Relaxed structures: GeSi5N8

One point defect at a time was put into GeSi5N8: Si vacancy (site 1 of 2); Si vacancy (site 2 of 2); Ge-on-Si antisite (site 2 of 2). The perfect cell has 28 atoms. Its lattice was held, and the atoms relaxed.

A neutral Si vacancy (site 1 of 2) in GeSi5N8 (I-4), 28-atom cell, spin-polarized, relaxed in LDA (VASP):
27
Lattice="-6.4683 0 0 0 -6.4683 0 0 0 6.5139" pbc="T T T"
N -1.387 -3.011 0.626
Si -4.014 -4.832 0.786
N -5.008 -3.471 0.799
Si -2.425 -1.603 0.772
N -4.937 -6.298 1.013
N -1.406 -0.237 1.099
Si -6.438 -3.251 1.655
N -2.98 -4.706 2.164
N -3.454 -1.785 2.172
Si -1.617 -5.682 2.444
Si -4.85 -0.804 2.453
N -0.264 -4.654 2.674
N -6.26 -1.822 2.669
Ge -3.289 -3.258 3.248
N -1.852 -0.202 3.829
N -4.71 -6.291 3.908
Si -5.702 -4.837 4.068
Si -0.821 -1.597 4.082
N -4.789 -3.414 4.19
N -1.812 -3 4.312
Si -3.237 -6.467 4.878
N -0.194 -4.972 5.512
N -6.349 -1.504 5.488
Si -1.614 -3.994 5.717
N -3.054 -4.993 5.833
N -3.267 -1.38 5.846
Ge -6.441 -0.041 6.501

A neutral Si vacancy (site 2 of 2) in GeSi5N8 (I-4), 28-atom cell, spin-polarized, relaxed in LDA (VASP):
{"group": "P-4", "cell": {"a": 6.468, "c": 6.514}, "sites": [["Ge", "2g", 0, 0.5, 0.2453], ["N", "4h", 0.0427, 0.2105, 0.6529], ["N", "4h", 0.0429, 0.2708, 0.0873], ["N", "4h", 0.2335, 0.5229, 0.403], ["N", "4h", 0.2446, 0.5229, 0.8426], ["Si", "1b", 0, 0, 0.5], ["Si", "4h", 0.1103, 0.744, 0.8689], ["Si", "4h", 0.2525, 0.3774, 0.6277]]}

A neutral Ge-on-Si antisite (site 2 of 2) in GeSi5N8 (I-4), 28-atom cell, relaxed in LDA (VASP):
{"group": "P-4", "cell": {"a": 6.468, "c": 6.514}, "sites": [["Ge", "1c", 0.5, 0.5, 0], ["Ge", "2g", 0, 0.5, 0.2469], ["N", "4h", 0.0338, 0.219, 0.6512], ["N", "4h", 0.0351, 0.2703, 0.0886], ["N", "4h", 0.2285, 0.5329, 0.4077], ["N", "4h", 0.2682, 0.533, 0.8395], ["Si", "1b", 0, 0, 0.5], ["Si", "4h", 0.1162, 0.7514, 0.8711], ["Si", "4h", 0.2487, 0.3782, 0.6229]]}
